Relaxed structures: MnFe2

In MnFe2, every Mn atom was replaced by Ti, Ni or Pd. Each began in the structure of MnFe2, and the atoms and the lattice relaxed within its symmetry.

NiFe2 (C2/m), spin-polarized, relaxed in PBEsol (VASP):
{"group": "C2/m", "cell": {"a": 7.734, "b": 3.391, "c": 2.472, "beta": 106.78}, "sites": [["Fe", "4i", 0.1709, 0.5, 0.6639], ["Ni", "2a", 0, 0, 0]]}

PdFe2 (C2/m), held on the lattice of MnFe2, spin-polarized, relaxed in PBEsol (VASP):
{"group": "C2/m", "cell": {"a": 7.715, "b": 3.441, "c": 2.45, "beta": 107.28}, "sites": [["Fe", "4i", 0.1762, 0.5, 0.6698], ["Pd", "2a", 0, 0, 0]]}
